Relaxed structures from a DFT study of interstitial Si in CdSe (P63mc)

They can include metastable forms and reference structures, such as a clean host or a free molecule. Learned potentials proposed many of the starting structures, and made any amorphous part.

A periodic cell (Cd48Se48Si, charge +2), relaxed in r2SCAN+rVV10:
97
Lattice="0 0 14.0861 12.9489 7.476 0 0 14.9521 0" pbc="T T T"
Si 12.943 22.423 1.56
Se -0.001 2.339 2.602
Se 4.376 2.527 2.595
Se 2.183 6.172 2.618
Se 6.52 6.283 2.62
Se 10.926 6.307 2.607
Se 0.001 9.899 2.597
Se 4.253 9.984 2.619
Se 8.574 10.003 2.597
Se 10.773 13.644 2.619
Se 2.026 13.784 2.602
Se 6.436 13.756 2.617
Se 8.699 17.454 2.62
Cd 0.006 5.041 3.537
Cd 4.383 5.004 3.52
Cd 2.144 8.661 3.525
Cd 6.426 8.773 3.526
Cd 4.369 12.436 3.539
Cd 8.572 12.479 3.525
Cd 10.809 16.132 3.526
Cd 6.522 16.244 3.522
Cd 8.579 19.903 3.543
Cd 2.327 1.347 3.65
Cd 10.62 8.823 3.655
Cd 0.004 12.261 3.655
Se 4.328 4.978 6.148
Se 6.475 16.209 6.149
Se 2.166 1.251 6.232
Se 0.002 4.956 6.151
Se 8.657 4.997 6.155
Se 2.149 8.718 6.152
Se 6.477 8.735 6.153
Se 10.786 8.725 6.235
Se 0.003 12.453 6.235
Se 4.294 12.475 6.152
Se 8.625 12.453 6.152
Se 10.804 16.194 6.153
Cd 2.168 6.224 7.009
Cd 6.475 6.241 7.01
Cd 4.309 9.965 7.01
Cd 6.476 13.716 7.01
Cd 10.785 13.701 7.009
Cd 8.642 17.438 7.011
Cd 0.001 2.499 7.091
Cd 4.346 2.509 7.073
Cd 0.002 9.937 7.08
Cd 8.608 9.984 7.08
Cd 2.166 13.706 7.092
Cd 10.788 21.178 7.092
Se 2.163 6.226 9.647
Se 6.475 6.236 9.648
Se 4.312 9.965 9.648
Se 6.476 13.71 9.648
Se 10.787 13.703 9.647
Se 8.638 17.439 9.648
Se 4.325 2.496 9.704
Se 0.001 9.962 9.71
Se 8.629 9.97 9.71
Se 12.947 9.968 9.726
Se 2.159 13.706 9.727
Se 10.791 21.179 9.727
Cd 0 5.012 10.511
Cd 4.322 5.001 10.525
Cd 8.607 4.968 10.51
Cd 2.171 8.708 10.524
Cd 6.457 8.718 10.525
Cd 4.341 12.446 10.51
Cd 8.629 12.476 10.525
Cd 6.492 16.192 10.525
Cd 10.78 16.184 10.526
Cd 2.172 1.255 10.556
Cd 10.779 8.725 10.567
Cd 0.001 12.447 10.567
Se 2.164 1.251 13.225
Se 4.307 4.987 13.172
Se 0 5.081 13.167
Se 2.166 8.728 13.172
Se 6.476 8.712 13.173
Se 10.788 8.719 13.235
Se 4.402 12.41 13.166
Se 0.002 12.457 13.236
Se 8.646 12.461 13.172
Se 6.471 16.184 13.172
Se 10.784 16.205 13.174
Se 8.543 19.883 13.167
Cd 0.002 2.618 13.904
Cd 2.273 13.648 13.904
Cd 10.676 21.11 13.908
Cd 4.343 2.507 14.03
Cd 0.002 9.939 14.032
Cd 8.609 9.98 14.031
Cd 6.436 6.244 14.064
Cd 2.189 6.255 14.061
Cd 4.323 9.927 14.063
Cd 6.515 13.715 14.06
Cd 10.761 13.733 14.063
Cd 8.623 17.4 14.064

A periodic cell (Cd48Se48Si, charge +4), relaxed in r2SCAN+rVV10:
97
Lattice="0 0 14.0861 12.9489 7.476 0 0 14.9521 0" pbc="T T T"
Cd 6.493 6.219 0.003
Cd 8.581 10.005 0.023
Cd 6.525 13.664 0.026
Cd 4.795 17.451 0.036
Cd 12.905 17.494 0.03
Cd 10.801 21.112 0.029
Cd 2.601 6.798 0.137
Cd 2.294 3.896 1.118
Se 12.929 9.944 2.287
Se 4.216 2.55 2.631
Se 6.478 6.23 2.634
Se 4.322 9.92 2.583
Se 8.616 9.996 2.637
Se 2.128 13.598 2.609
Se 6.422 13.7 2.647
Se 10.69 13.726 2.599
Se 12.905 17.403 2.649
Se 8.592 17.466 2.594
Se 10.802 21.157 2.64
Se 2.17 6.164 2.674
Cd 8.629 4.983 3.545
Cd 10.642 8.64 3.538
Cd 6.475 8.717 3.542
Cd 4.304 12.387 3.536
Cd 12.783 12.554 3.52
Cd 2.165 16.005 3.522
Cd 10.717 16.211 3.541
Cd 2.149 8.863 3.586
Cd 8.572 12.472 3.578
Cd 6.544 16.151 3.558
Cd 12.921 19.881 3.578
Cd 4.441 5.048 3.734
Se 2.132 1.246 6.115
Se 10.793 8.717 6.135
Se 12.946 12.428 6.109
Se 8.623 4.984 6.168
Se 2.163 8.691 6.184
Se 6.472 8.704 6.165
Se 8.639 12.449 6.193
Se 4.282 12.46 6.156
Se 6.438 16.216 6.164
Se 10.777 16.153 6.16
Se 12.941 19.939 6.193
Se 4.306 4.967 6.308
Cd 10.775 6.222 7.047
Cd 4.331 9.976 7.025
Cd 8.622 9.952 7.033
Cd 12.934 9.953 7.002
Cd 6.458 13.695 6.981
Cd 8.639 17.438 7.005
Cd 12.926 17.43 6.988
Cd 2.111 6.213 7.079
Cd 6.5 6.239 7.09
Cd 2.145 13.712 7.06
Cd 10.801 13.677 7.072
Cd 4.277 17.4 7.097
Se 0.006 2.494 9.648
Se 6.473 13.689 9.624
Se 12.933 17.44 9.632
Se 2.105 6.217 9.744
Se 6.46 6.219 9.735
Se 10.773 6.234 9.697
Se 8.637 9.939 9.689
Se 4.347 9.986 9.666
Se 2.153 13.731 9.714
Se 10.825 13.674 9.726
Se 8.663 17.446 9.651
Se 4.278 17.403 9.76
Cd 2.164 8.759 10.412
Cd 6.514 16.176 10.417
Cd 4.29 4.974 10.467
Cd 10.811 8.724 10.454
Cd 8.617 12.448 10.469
Cd 4.326 12.471 10.52
Cd 10.802 16.191 10.523
Cd 8.626 19.915 10.541
Cd 12.941 19.917 10.475
Cd 2.096 1.242 10.574
Cd 6.472 8.72 10.554
Cd 12.937 12.402 10.591
Se 2.18 8.986 13.086
Se 8.633 12.42 13.129
Se 6.658 16.114 13.093
Se 12.911 19.941 13.133
Se 4.241 4.958 13.224
Se 8.639 4.989 13.196
Se 6.481 8.71 13.209
Se 4.295 12.629 13.169
Se 10.889 16.091 13.175
Se 10.94 8.796 13.257
Se 1.854 1.422 13.364
Se 0.04 4.591 13.385
Si 12.801 9.858 14.031
Cd 4.399 10.147 14.029
Cd 8.784 17.428 14.041
Cd 10.745 13.621 14.072
Cd 2.062 13.676 14.082

A periodic cell (Cd48Se48Si), relaxed in r2SCAN+rVV10:
97
Lattice="0 0 14.0861 12.9489 7.476 0 0 14.9521 0" pbc="T T T"
Cd 0.046 9.909 0.036
Cd 4.231 9.993 0.046
Cd 8.742 17.335 0.05
Cd 10.713 21.048 0.033
Cd 2.221 6.281 0.099
Cd 10.86 13.746 0.072
Cd 2.209 13.801 0.053
Cd 4.61 17.547 0.114
Se 0.016 2.53 2.572
Se 6.487 6.291 2.603
Se 8.67 10.019 2.621
Se 6.463 13.739 2.638
Se 4.363 2.579 2.742
Se 2.156 6.287 2.741
Se 10.775 6.305 2.663
Se 0.008 9.977 2.671
Se 4.28 10.005 2.685
Se 2.201 13.79 2.699
Se 10.837 13.761 2.712
Se 8.678 17.432 2.684
Cd 0.026 12.492 3.419
Cd 8.61 4.996 3.461
Cd 6.481 8.78 3.461
Cd 8.641 12.529 3.474
Cd 2.16 1.335 3.552
Cd 0.018 4.977 3.579
Cd 4.354 5.097 3.58
Cd 2.141 8.776 3.636
Cd 10.833 8.803 3.553
Cd 4.33 12.489 3.563
Cd 6.505 16.213 3.563
Cd 10.834 16.24 3.637
Se 8.539 4.969 6.102
Se 6.401 8.75 6.107
Se 0.047 12.455 6.069
Se 8.635 12.589 6.121
Se 2.123 1.328 6.224
Se 4.302 5.075 6.22
Se 10.736 8.765 6.224
Se 4.311 12.488 6.203
Se 6.46 16.22 6.201
Se 2.078 8.772 6.266
Se 12.933 12.412 6.251
Se 10.841 16.265 6.267
Cd 10.778 21.102 6.775
Cd 8.505 10.091 6.883
Cd 4.321 2.565 7.035
Cd 2.133 13.755 7.017
Cd 2.114 6.27 7.092
Cd 6.479 6.295 7.089
Cd 4.272 9.994 7.077
Cd 6.458 13.736 7.091
Cd 10.81 13.753 7.075
Cd 8.628 17.458 7.07
Cd 12.906 9.939 7.212
Cd 12.94 17.555 7.287
Se 10.7 20.969 9.425
Se 8.375 10.227 9.537
Se 4.36 2.669 9.678
Se 2.078 6.296 9.737
Se 6.497 6.331 9.729
Se 4.221 9.97 9.71
Se 6.419 13.745 9.732
Se 2.19 13.799 9.66
Se 10.835 13.824 9.719
Se 8.621 17.417 9.704
Cd 10.253 8.519 9.823
Se 12.943 17.898 9.871
Se 12.769 9.897 10.014
Cd 1.954 8.84 10.525
Cd 10.929 16.372 10.512
Cd 4.294 5.155 10.596
Cd 6.397 8.813 10.629
Cd 4.262 12.448 10.586
Cd 8.661 12.661 10.606
Cd 2.342 16.25 10.61
Cd 6.436 16.244 10.579
Cd 8.582 19.894 10.594
Cd 12.907 12.514 10.693
Cd 12.864 21.047 10.996
Si 12.283 8.442 12.17
Se 9.97 8.254 12.611
Se 4.341 5.036 13.235
Se 2.168 8.707 13.184
Se 4.304 12.457 13.224
Se 8.699 12.514 13.239
Se 2.562 16.243 13.245
Se 6.598 16.157 13.214
Se 10.873 16.178 13.177
Se 8.566 19.801 13.235
Se 0.075 5.04 13.317
Se 6.407 8.802 13.258
Se 0.041 12.452 13.411
Cd 0.213 2.481 14.003
Cd 6.503 6.293 14.037
Cd 8.628 10.035 14.064
Cd 6.463 13.677 14.078

A periodic cell (Cd48Se48Si, charge +1, atomic moments summing to 0.5 μB), relaxed in r2SCAN+rVV10:
97
Lattice="0 0 14.0861 12.9489 7.476 0 0 14.9521 0" pbc="T T T"
Cd 10.784 6.239 0.032
Cd 4.294 9.983 0.034
Cd 8.613 9.964 0.019
Cd 4.305 2.497 0.097
Cd 2.104 6.257 0.1
Cd 6.466 6.251 0.105
Se 2.127 13.546 2.508
Se 12.859 10.016 2.551
Se 6.45 13.64 2.586
Se 10.757 13.688 2.634
Se 12.908 17.397 2.634
Se 8.636 17.465 2.606
Se 2.152 6.205 2.746
Se 10.78 6.229 2.672
Se 4.306 9.947 2.671
Se 8.61 9.908 2.659
Se 6.4 6.177 2.753
Se 4.285 17.347 2.771
Cd 1.99 16.06 3.177
Cd 6.563 16.11 3.43
Cd 8.618 4.988 3.528
Cd 2.132 8.731 3.521
Cd 6.451 8.695 3.549
Cd 4.294 12.442 3.525
Cd 8.611 12.411 3.476
Cd 12.904 12.463 3.541
Cd 10.752 16.173 3.517
Cd 12.918 19.885 3.519
Cd 4.261 4.894 3.615
Cd 10.79 8.717 3.56
Se 1.692 15.749 5.81
Se 8.632 12.373 6.124
Se 6.589 16.09 6.094
Se 0.013 5.003 6.18
Se 8.603 5.021 6.175
Se 6.442 8.709 6.193
Se 2.133 8.803 6.166
Se 10.831 8.766 6.198
Se 4.308 12.466 6.17
Se 10.672 16.124 6.16
Se 12.822 19.78 6.157
Cd 4.097 16.574 6.255
Se 4.344 4.977 6.378
Cd 10.788 6.269 7.008
Cd 8.628 9.906 7.048
Cd 6.525 13.612 7.04
Cd 10.744 13.635 7.04
Cd 0.11 2.521 7.085
Cd 2.108 6.365 7.054
Cd 4.317 9.982 7.077
Cd 2.037 13.444 7.08
Cd 12.825 17.312 7.064
Cd 8.631 17.526 7.088
Cd 6.538 6.287 7.19
Si 3.108 3.463 7.849
Se 4.37 2.689 9.735
Se 2.147 6.304 9.719
Se 10.762 6.254 9.656
Se 4.301 9.975 9.709
Se 8.615 10 9.688
Se 12.939 9.967 9.723
Se 6.46 13.726 9.673
Se 10.78 13.722 9.677
Se 2.159 13.794 9.685
Se 8.666 17.505 9.713
Se 12.944 17.483 9.693
Se 6.47 6.277 9.806
Cd 4.288 12.471 10.524
Cd 12.946 12.482 10.54
Cd 6.567 16.195 10.536
Cd 12.934 19.997 10.519
Cd 2.193 1.342 10.607
Cd 8.644 5.036 10.639
Cd 10.749 8.724 10.561
Cd 2.129 8.78 10.628
Cd 6.478 8.787 10.626
Cd 8.631 12.484 10.57
Cd 10.817 16.204 10.569
Cd 4.285 5.168 10.771
Se 2.165 1.249 13.243
Se 0.003 5.016 13.186
Se 10.751 8.711 13.195
Se 4.321 12.44 13.158
Se 8.62 12.45 13.206
Se 6.421 16.22 13.181
Se 10.761 16.18 13.203
Se 12.886 19.92 13.159
Se 8.604 5.006 13.269
Se 2.135 8.729 13.263
Se 6.447 8.718 13.263
Se 4.283 5.003 13.373
Cd 12.904 9.988 13.991
Cd 2.13 13.645 13.951
Cd 6.457 13.712 14.025
Cd 8.609 17.438 14.043
Cd 10.778 13.688 14.078
Cd 12.903 17.447 14.08

A periodic cell (Cd48Se48Si, charge +3, atomic moments summing to 0.5 μB), relaxed in r2SCAN+rVV10:
97
Lattice="0 0 14.0861 12.9489 7.476 0 0 14.9521 0" pbc="T T T"
Si 0.004 0.013 1.903
Se 0.003 2.232 2.614
Se 4.429 2.558 2.581
Se 2.199 6.177 2.586
Se 6.504 6.303 2.587
Se 11.032 6.376 2.608
Se 0.001 9.865 2.577
Se 4.255 9.962 2.588
Se 8.54 10.042 2.579
Se 10.747 13.665 2.592
Se 6.452 13.78 2.594
Se 1.925 13.855 2.609
Se 8.707 17.434 2.592
Cd 4.381 5.027 3.531
Cd 2.156 8.658 3.519
Cd 6.429 8.77 3.532
Cd 8.573 12.508 3.549
Cd 10.802 16.137 3.548
Cd 8.341 4.817 3.627
Cd 4.614 12.298 3.632
Cd 12.945 12.789 3.624
Cd 6.543 16.242 3.551
Cd 2.44 1.417 3.721
Cd 10.518 8.886 3.726
Cd 0.006 12.158 3.723
Se 4.329 4.978 6.149
Se 2.146 8.707 6.14
Se 6.473 8.736 6.15
Se 12.935 12.43 6.179
Se 4.295 12.477 6.185
Se 8.616 12.464 6.167
Se 6.485 16.206 6.168
Se 10.797 16.183 6.166
Se 8.655 19.936 6.182
Se 2.179 1.259 6.268
Se 10.768 8.73 6.273
Se -0.001 12.436 6.272
Cd 2.168 6.219 7.014
Cd 6.471 6.246 7.018
Cd 4.298 9.952 7.016
Cd -0.001 2.486 7.105
Cd 0.002 9.905 7.097
Cd 8.581 10.001 7.102
Cd 2.153 13.709 7.106
Cd 6.478 13.723 7.065
Cd 10.768 13.702 7.062
Cd 8.647 17.422 7.065
Cd 4.371 17.471 7.1
Cd 10.787 21.178 7.106
Se 2.157 6.222 9.647
Se 4.308 9.966 9.649
Se 4.329 2.499 9.718
Se 6.477 6.236 9.65
Se 0.002 9.952 9.716
Se 8.62 9.976 9.72
Se 12.947 9.966 9.73
Se 2.159 13.706 9.73
Se 6.468 13.711 9.689
Se 10.787 13.698 9.686
Se 8.64 17.442 9.688
Se 10.788 21.178 9.73
Cd 0.007 5.003 10.525
Cd 4.32 5.007 10.514
Cd 8.605 4.978 10.527
Cd 2.174 8.702 10.518
Cd 6.451 8.716 10.516
Cd 0 12.439 10.549
Cd 4.329 12.438 10.526
Cd 8.624 12.473 10.546
Cd 6.487 16.197 10.546
Cd 10.786 16.185 10.542
Cd 2.174 1.256 10.554
Cd 10.772 8.728 10.55
Se 2.178 1.263 13.215
Se 0 5.035 13.183
Se 4.315 4.995 13.161
Se 8.583 4.958 13.185
Se 2.167 8.717 13.164
Se 6.467 8.718 13.163
Se 10.768 8.728 13.213
Se 0.004 12.44 13.211
Se 4.361 12.432 13.184
Se 8.634 12.465 13.186
Se 6.477 16.195 13.186
Se 10.789 16.199 13.183
Cd 12.942 10.028 13.877
Cd 2.216 13.68 13.876
Cd 10.737 21.143 13.877
Cd 4.349 2.523 14.012
Cd 2.18 6.241 14.02
Cd 6.449 6.246 14.021
Cd 0.011 9.93 14.007
Cd 4.317 9.94 14.022
Cd 8.594 9.981 14.009
Cd 6.493 13.716 14.027
Cd 10.773 13.719 14.025
Cd 8.632 17.42 14.025

A periodic cell (Cd48Se48Si, charge +2), relaxed in r2SCAN+rVV10:
97
Lattice="0 0 14.0861 12.9489 7.476 0 0 14.9521 0" pbc="T T T"
Cd 2.143 6.222 0.008
Cd 6.492 6.221 0.007
Cd 4.318 9.975 0.017
Se 0.012 2.483 2.608
Se 10.788 6.248 2.608
Se 8.712 10.028 2.611
Se 2.157 13.699 2.61
Se 6.477 13.706 2.614
Se 10.793 13.714 2.605
Se 4.315 17.366 2.604
Se 8.619 17.44 2.607
Se 12.859 17.503 2.607
Se 2.153 6.227 2.669
Se 6.485 6.228 2.666
Se 4.316 9.959 2.683
Cd 2.034 8.779 3.339
Cd 4.322 4.877 3.373
Cd 6.591 8.777 3.356
Cd 10.822 8.719 3.493
Cd 12.925 12.441 3.459
Cd 4.318 12.475 3.461
Cd 8.636 12.51 3.502
Cd 2.139 16.172 3.493
Cd 6.493 16.18 3.497
Cd 10.751 16.185 3.484
Cd 8.659 19.922 3.459
Cd 12.94 19.986 3.492
Si 4.307 7.528 5.11
Se 2.135 1.306 6.136
Se 4.321 5.14 6.132
Se 2.305 8.659 6.132
Se 6.332 8.657 6.14
Se 10.75 8.679 6.138
Se 12.896 12.438 6.112
Se 0.069 12.464 6.136
Se 4.318 12.542 6.115
Se 8.566 12.474 6.146
Se 10.824 16.151 6.129
Se 6.49 16.277 6.139
Se 8.693 19.913 6.112
Cd 12.886 9.964 7.032
Cd 10.754 13.661 7.047
Cd 8.697 17.44 7.036
Cd 10.838 21.137 7.042
Cd 8.722 10.036 7.073
Cd 2.185 13.78 7.055
Cd 6.446 13.796 7.05
Cd 4.306 17.396 7.064
Cd 12.843 17.51 7.079
Cd 2.006 6.139 7.169
Cd 6.635 6.139 7.169
Cd 4.321 10.187 7.195
Se 4.313 2.519 9.677
Se 0.02 9.959 9.683
Se 8.604 9.956 9.679
Se 12.94 9.977 9.663
Se 2.172 13.707 9.681
Se 6.458 13.709 9.677
Se 10.794 13.694 9.674
Se 8.638 17.454 9.665
Se 10.785 21.174 9.67
Se 2.151 6.228 9.756
Se 6.481 6.226 9.756
Se 4.313 9.974 9.774
Cd 2.147 1.25 10.531
Cd 10.791 8.718 10.528
Cd 0.001 12.473 10.535
Cd 8.623 12.468 10.532
Cd 6.48 16.201 10.531
Cd 10.782 16.191 10.529
Cd 4.315 4.979 10.616
Cd 2.149 8.721 10.623
Cd 6.476 8.719 10.621
Cd 12.927 12.444 10.6
Cd 4.316 12.485 10.619
Cd 8.655 19.922 10.601
Se 2.154 1.252 13.171
Se 4.316 4.992 13.249
Se 10.787 8.72 13.169
Se 0.006 12.467 13.173
Se 4.317 12.461 13.246
Se 8.623 12.464 13.172
Se 12.942 12.456 13.23
Se 6.476 16.205 13.171
Se 10.791 16.192 13.169
Se 8.642 19.932 13.23
Se 2.155 8.724 13.258
Se 6.476 8.722 13.255
Cd 12.941 9.949 14.048
Cd 8.657 9.986 14.045
Cd 2.149 13.724 14.05
Cd 10.771 13.709 14.044
Cd 4.315 17.425 14.038
Cd 8.64 17.425 14.047
Cd 12.92 17.463 14.04
Cd 10.81 21.19 14.048
Cd 6.486 13.727 14.053

A periodic cell (Cd24Se24Si, charge +2), relaxed in r2SCAN+rVV10:
49
Lattice="8.6326 0 -7.0431 -4.3163 7.476 -7.0431 4.3163 7.476 7.0431" pbc="T T T"
Cd 4.321 4.943 -10.505
Cd 2.193 8.623 -10.475
Cd 6.455 8.724 -10.535
Se 6.468 8.685 -7.889
Se 4.272 4.905 -7.846
Se 2.269 8.578 -7.712
Cd 1.888 5.897 -7.335
Cd 4.459 10.223 -7.207
Cd 6.503 6.159 -7.057
Cd 8.638 2.443 -6.982
Cd 0.021 9.871 -6.999
Cd 8.624 9.935 -6.985
Cd 6.469 13.737 -6.969
Si 3.924 7.543 -5.807
Se 2.212 6.275 -4.524
Se 4.265 9.793 -4.489
Se -2.193 6.238 -4.375
Se 6.429 6.213 -4.39
Se -0.054 9.992 -4.374
Se 8.658 9.952 -4.357
Se 4.354 2.399 -4.307
Se 8.596 2.466 -4.329
Se 6.435 13.612 -4.315
Cd 4.2 12.434 -3.605
Cd 2.171 1.201 -3.457
Cd -0.146 4.898 -3.5
Cd 4.321 4.881 -3.485
Cd 8.622 4.971 -3.53
Cd 6.541 8.703 -3.473
Cd 1.987 8.766 -3.371
Se 4.026 12.264 -0.971
Se -0.001 4.919 -0.888
Se 4.277 4.872 -0.869
Se 8.571 5.169 -0.892
Se 6.464 8.713 -0.855
Se 2.165 1.206 -0.826
Se 2.109 8.616 -0.801
Se 10.803 8.716 -0.842
Se -0.097 12.402 -0.837
Cd 2.149 6.119 0.039
Cd 6.328 6.235 0.016
Cd 4.281 9.831 0.039
Cd 2.014 13.69 0.029
Cd 8.64 9.869 0.092
Se 6.384 6.212 2.642
Se 2.117 6.236 2.659
Se 4.357 9.938 2.661
Cd 4.242 4.998 3.577
Cd 2.184 8.709 3.562

A periodic cell (Cd24Se24Si, charge +2), relaxed in r2SCAN+rVV10:
49
Lattice="8.6326 0 -7.0431 -4.3163 7.476 -7.0431 4.3163 7.476 7.0431" pbc="T T T"
Cd 4.428 4.919 -10.531
Cd 2.271 8.627 -10.543
Se 6.503 8.836 -7.984
Se 2.254 8.652 -7.936
Se 4.471 4.82 -7.803
Cd 6.599 6.417 -7.129
Cd 4.33 10.019 -7.07
Cd 2.255 6.169 -7.009
Cd 0.113 9.896 -7.04
Cd 6.544 13.707 -6.979
Si 6.237 3.484 -6.099
Se 4.472 2.493 -4.59
Se 8.644 2.532 -4.489
Se 6.538 6.147 -4.482
Se -2.101 6.223 -4.371
Se 2.226 6.25 -4.388
Se 0.033 9.984 -4.42
Se 4.316 9.98 -4.443
Se 8.661 9.91 -4.346
Se 6.577 13.638 -4.347
Cd 6.434 8.676 -3.654
Cd -2.117 8.736 -3.581
Cd 0.082 5.026 -3.508
Cd 4.343 5.007 -3.507
Cd 8.76 5.025 -3.548
Cd 2.181 8.748 -3.518
Cd 4.394 12.433 -3.494
Cd 0.081 12.457 -3.503
Se 2.359 1.112 -0.993
Se 6.186 8.487 -1.014
Se 4.301 4.887 -0.899
Se 0.051 4.973 -0.861
Se 8.725 5.023 -0.916
Se 2.126 8.702 -0.882
Se 4.42 12.424 -0.863
Se 0.049 12.478 -0.863
Se 10.838 8.842 -0.726
Cd 8.286 9.666 -0.321
Cd 0.377 2.471 -0.093
Cd 6.486 6.043 -0.019
Cd 2.218 6.24 0.035
Cd 0.036 9.998 0.041
Cd 4.23 9.966 0.024
Cd 2.242 13.61 0.034
Se 6.569 6.174 2.602
Se 2.273 6.285 2.677
Se 4.375 10.004 2.661
Cd 6.456 8.639 3.422
Cd 2.229 8.764 3.572

A periodic cell (Cd24Se24Si, charge +4), relaxed in r2SCAN+rVV10:
49
Lattice="8.6326 0 -7.0431 -4.3163 7.476 -7.0431 4.3163 7.476 7.0431" pbc="T T T"
Cd 4.474 5.058 -10.554
Se 1.298 8.287 -8.387
Se 4.278 5.069 -7.895
Se 6.389 8.674 -7.921
Cd 8.392 2.679 -7.138
Cd 1.994 5.97 -7.019
Cd 8.523 9.904 -6.952
Cd 6.475 13.67 -7.047
Cd 6.445 6.226 -6.927
Cd -2.204 6.287 -6.899
Cd -0.005 10.065 -6.793
Cd 4.653 10.187 -6.838
Se 8.781 2.526 -4.527
Se 2.232 6.252 -4.447
Se 6.594 13.645 -4.438
Se 6.505 6.117 -4.285
Se -2.05 6.368 -4.313
Se 4.27 9.909 -4.327
Se 8.644 9.993 -4.293
Se 4.184 2.375 -4.165
Se 0.15 10.203 -4.246
Cd 6.722 1.213 -3.794
Cd 6.489 8.661 -3.706
Cd 8.793 4.974 -3.597
Cd 0.09 5.089 -3.508
Cd 10.767 8.648 -3.504
Cd 2.101 8.663 -3.463
Cd -2.003 8.862 -3.509
Cd 4.27 4.999 -3.426
Cd 4.623 12.313 -3.426
Cd 0.223 12.675 -3.264
Si 3.572 0.862 -2.496
Se 8.647 4.982 -0.936
Se -0.037 5.099 -0.881
Se 1.949 8.592 -0.864
Se 6.189 8.832 -0.871
Se 4.127 12.369 -0.854
Se 2.111 1.358 -0.825
Se 4.261 4.968 -0.805
Se 10.725 8.671 -0.847
Cd 8.537 9.988 -0.651
Se 0.024 12.427 -0.702
Cd 6.463 6.25 -0.604
Cd 2.123 6.188 0.124
Cd 3.761 10.053 0.166
Cd 6.271 8.823 1.79
Se 2.356 6.199 2.717
Se 4.22 10.047 2.758
Se 6.909 6.654 3.226

A periodic cell (Cd24Se24Si), relaxed in r2SCAN+rVV10:
49
Lattice="8.6326 0 -7.0431 -4.3163 7.476 -7.0431 4.3163 7.476 7.0431" pbc="T T T"
Cd 4.299 4.99 -10.522
Cd 2.207 8.614 -10.447
Se 6.37 8.848 -7.986
Se 4.152 4.876 -7.872
Se 2.189 8.494 -7.799
Cd 6.211 6.369 -7.206
Cd 4.205 10.045 -7.06
Cd 8.499 2.488 -6.982
Cd 0.018 9.785 -7.028
Cd 8.536 10.013 -7.03
Cd 6.484 13.675 -7.023
Cd 2.055 6.044 -6.838
Se 4.446 2.257 -4.625
Se 6.688 6.455 -4.593
Se -2.237 6.34 -4.38
Se 0.064 10.039 -4.412
Se 8.656 9.994 -4.39
Se 4.229 10.084 -4.41
Se 6.457 13.65 -4.389
Se 8.552 2.552 -4.342
Cd 4.825 4.768 -4.149
Se 2.31 6.127 -4.094
Cd -2.151 8.871 -3.591
Cd 6.402 8.876 -3.576
Cd 4.156 12.609 -3.56
Cd -0.176 4.973 -3.525
Cd 8.688 5.057 -3.505
Cd 2.168 8.735 -3.459
Cd 2.25 2.314 -3.13
Si 2.796 4.653 -1.907
Se 5.11 4.513 -1.395
Se 10.795 8.625 -0.995
Se 6.338 8.657 -0.962
Se -0.05 12.449 -0.966
Se -0.412 4.923 -0.901
Se 8.615 5.058 -0.868
Se 4.233 12.465 -0.877
Se 2.044 8.75 -0.835
Se 2.066 1.206 -0.72
Cd 8.586 9.78 -0.216
Cd 1.9 6.2 -0.121
Cd 4.249 9.967 -0.056
Cd 2.058 13.633 0.024
Cd 6.452 6.265 0.168
Se 2.205 6.18 2.5
Se 4.299 10.003 2.576
Se 6.461 6.627 2.74
Cd 4.464 5.109 3.42
Cd 2.194 8.649 3.407

A periodic cell (Cd48Se48Si), relaxed in r2SCAN+rVV10:
97
Lattice="0 0 14.0861 12.9489 7.476 0 0 14.9521 0" pbc="T T T"
Cd 4.235 9.965 0.049
Cd 12.89 10.031 0.038
Cd 2.097 13.597 0.001
Cd 6.353 13.556 0.021
Cd 4.368 17.252 0.029
Cd 10.853 21.18 0.025
Cd 10.47 13.765 0.109
Cd 12.874 17.45 0.075
Se 2.127 6.206 2.548
Se 6.412 6.225 2.609
Se 8.641 9.945 2.619
Se 2.143 13.668 2.642
Se 8.611 17.443 2.579
Se 4.317 2.512 2.652
Se 4.256 9.967 2.69
Se 12.901 9.999 2.689
Se 6.429 13.647 2.655
Se 10.746 13.729 2.726
Se 12.939 17.438 2.718
Se 10.814 21.171 2.667
Cd 8.61 4.984 3.43
Cd 2.123 16.173 3.416
Cd 6.488 16.16 3.447
Cd 4.254 5.007 3.544
Cd 6.458 8.742 3.457
Cd 8.605 12.418 3.53
Cd 12.944 12.488 3.549
Cd 2.131 8.646 3.562
Cd 10.777 8.701 3.56
Cd 0.009 12.458 3.604
Cd 4.271 12.451 3.608
Cd 10.745 16.244 3.564
Se 6.45 8.791 6.107
Se 2.09 16.132 6.062
Se 6.528 16.112 6.085
Se 8.68 19.9 6.081
Se 0.028 5.006 6.216
Se 4.346 4.963 6.21
Se 2.151 8.607 6.235
Se 10.783 8.691 6.198
Se 0.049 12.447 6.24
Se 8.625 12.403 6.172
Se 4.24 12.466 6.24
Se 10.77 16.213 6.2
Cd 4.3 17.307 6.776
Cd 6.573 6.289 6.852
Cd 0.011 2.484 6.994
Cd 6.462 13.643 7.042
Cd 10.755 13.696 7.007
Cd 0.009 9.937 7.061
Cd 8.63 9.924 7.09
Cd 4.27 9.957 7.066
Cd 8.588 17.439 7.063
Cd 10.803 21.145 7.06
Cd 2.192 6.141 7.212
Cd 2.134 13.743 7.263
Se 4.383 17.175 9.417
Se 6.714 6.436 9.515
Se 12.895 10.028 9.639
Se 10.738 13.839 9.643
Se 8.672 9.947 9.722
Se 0.072 9.983 9.71
Se 4.264 10.029 9.706
Se 6.477 13.62 9.67
Se 8.596 17.502 9.705
Se 10.88 21.137 9.692
Cd 4.841 4.721 9.825
Se 2.156 14.111 9.838
Se 2.322 6.1 9.992
Cd 0.2 12.524 10.501
Cd 8.673 12.454 10.539
Cd 4.161 12.583 10.475
Cd 8.697 5.039 10.613
Cd 10.839 8.666 10.559
Cd 6.431 8.858 10.6
Cd 12.755 12.481 10.587
Cd 6.521 16.097 10.565
Cd 10.801 16.326 10.573
Cd 2.185 8.706 10.655
Cd 2.211 2.312 10.972
Si 2.791 4.655 12.16
Se 5.102 4.466 12.6
Se 4.224 12.399 13.14
Se 8.679 5.02 13.243
Se 6.399 8.731 13.229
Se 10.8 8.686 13.2
Se 8.495 12.378 13.18
Se 12.521 12.464 13.224
Se 6.518 16.023 13.206
Se 10.753 16.198 13.212
Se 12.915 19.879 13.157
Se 2.074 8.739 13.282
Se 2.095 16.146 13.387
Cd 1.915 6.19 13.975
Cd 8.587 17.456 14.014
Cd 6.447 6.246 14.051
Cd 8.637 9.903 14.055
